Relaxed structures: ScTe

Hydrostatic pressure was applied to ScTe. The atoms and the lattice relaxed at each pressure.

ScTe (P63/mmc), relaxed in MS2 (VASP):
{"group": "P6_3/mmc", "cell": {"a": 4.104, "c": 13.715}, "sites": [["Sc", "4f", "1/3", "2/3", 0.619], ["Te", "2a", 0, 0, 0], ["Te", "2c", "1/3", "2/3", 0.25]]}

ScTe (P63/mmc), at 1.5 GPa, relaxed in r2SCAN (our DFT code):
{"group": "P6_3/mmc", "cell": {"a": 4.099, "c": 13.675}, "sites": [["Sc", "4f", "1/3", "2/3", 0.6196], ["Te", "2a", 0, 0, 0], ["Te", "2c", "1/3", "2/3", 0.25]]}

ScTe (P63/mmc), at 1.5 GPa, relaxed in PBEsol (our DFT code):
{"group": "P6_3/mmc", "cell": {"a": 4.03, "c": 13.579}, "sites": [["Sc", "4f", "1/3", "2/3", 0.6191], ["Te", "2a", 0, 0, 0], ["Te", "2c", "1/3", "2/3", 0.25]]}

ScTe (P63/mmc), at 1.5 GPa, relaxed in LDA (GPAW):
{"group": "P6_3/mmc", "cell": {"a": 3.987, "c": 13.404}, "sites": [["Sc", "4f", "1/3", "2/3", 0.6189], ["Te", "2a", 0, 0, 0], ["Te", "2c", "1/3", "2/3", 0.25]]}

ScTe (P63/mmc), at 1.5 GPa, relaxed in MS2 (VASP):
{"group": "P6_3/mmc", "cell": {"a": 4.066, "c": 13.67}, "sites": [["Sc", "4f", "1/3", "2/3", 0.6195], ["Te", "2a", 0, 0, 0], ["Te", "2c", "1/3", "2/3", 0.25]]}

ScTe (P63/mmc), at 1.5 GPa, relaxed in HSE06 (our DFT code):
{"group": "P6_3/mmc", "cell": {"a": 4.066, "c": 13.674}, "sites": [["Sc", "4f", "1/3", "2/3", 0.6189], ["Te", "2a", 0, 0, 0], ["Te", "2c", "1/3", "2/3", 0.25]]}

ScTe (P63/mmc), at 3 GPa, relaxed in r2SCAN (our DFT code):
{"group": "P6_3/mmc", "cell": {"a": 4.07, "c": 13.606}, "sites": [["Sc", "4f", "1/3", "2/3", 0.6195], ["Te", "2a", 0, 0, 0], ["Te", "2c", "1/3", "2/3", 0.25]]}

ScTe (P63/mmc), at 3 GPa, relaxed in PBEsol (our DFT code):
{"group": "P6_3/mmc", "cell": {"a": 4.001, "c": 13.517}, "sites": [["Sc", "4f", "1/3", "2/3", 0.6191], ["Te", "2a", 0, 0, 0], ["Te", "2c", "1/3", "2/3", 0.25]]}

ScTe (P63/mmc), at 3 GPa, relaxed in LDA (GPAW):
{"group": "P6_3/mmc", "cell": {"a": 3.961, "c": 13.347}, "sites": [["Sc", "4f", "1/3", "2/3", 0.6189], ["Te", "2a", 0, 0, 0], ["Te", "2c", "1/3", "2/3", 0.25]]}

ScTe (P63/mmc), at 3 GPa, relaxed in MS2 (VASP):
{"group": "P6_3/mmc", "cell": {"a": 4.031, "c": 13.632}, "sites": [["Sc", "4f", "1/3", "2/3", 0.6197], ["Te", "2a", 0, 0, 0], ["Te", "2c", "1/3", "2/3", 0.25]]}

ScTe (P63/mmc), at 3 GPa, relaxed in HSE06 (our DFT code):
{"group": "P6_3/mmc", "cell": {"a": 4.038, "c": 13.61}, "sites": [["Sc", "4f", "1/3", "2/3", 0.6189], ["Te", "2a", 0, 0, 0], ["Te", "2c", "1/3", "2/3", 0.25]]}

ScTe (P63/mmc), at 4.5 GPa, relaxed in r2SCAN (our DFT code):
{"group": "P6_3/mmc", "cell": {"a": 4.042, "c": 13.544}, "sites": [["Sc", "4f", "1/3", "2/3", 0.6195], ["Te", "2a", 0, 0, 0], ["Te", "2c", "1/3", "2/3", 0.25]]}

ScTe (P63/mmc), at 4.5 GPa, relaxed in PBEsol (our DFT code):
{"group": "P6_3/mmc", "cell": {"a": 3.974, "c": 13.463}, "sites": [["Sc", "4f", "1/3", "2/3", 0.6192], ["Te", "2a", 0, 0, 0], ["Te", "2c", "1/3", "2/3", 0.25]]}

ScTe (P63/mmc), at 4.5 GPa, relaxed in LDA (GPAW):
{"group": "P6_3/mmc", "cell": {"a": 3.936, "c": 13.295}, "sites": [["Sc", "4f", "1/3", "2/3", 0.619], ["Te", "2a", 0, 0, 0], ["Te", "2c", "1/3", "2/3", 0.25]]}

ScTe (P63/mmc), at 4.5 GPa, relaxed in MS2 (VASP):
{"group": "P6_3/mmc", "cell": {"a": 4.0, "c": 13.595}, "sites": [["Sc", "4f", "1/3", "2/3", 0.6198], ["Te", "2a", 0, 0, 0], ["Te", "2c", "1/3", "2/3", 0.25]]}

ScTe (P63/mmc), at 4.5 GPa, relaxed in HSE06 (our DFT code):
{"group": "P6_3/mmc", "cell": {"a": 4.012, "c": 13.551}, "sites": [["Sc", "4f", "1/3", "2/3", 0.6189], ["Te", "2a", 0, 0, 0], ["Te", "2c", "1/3", "2/3", 0.25]]}
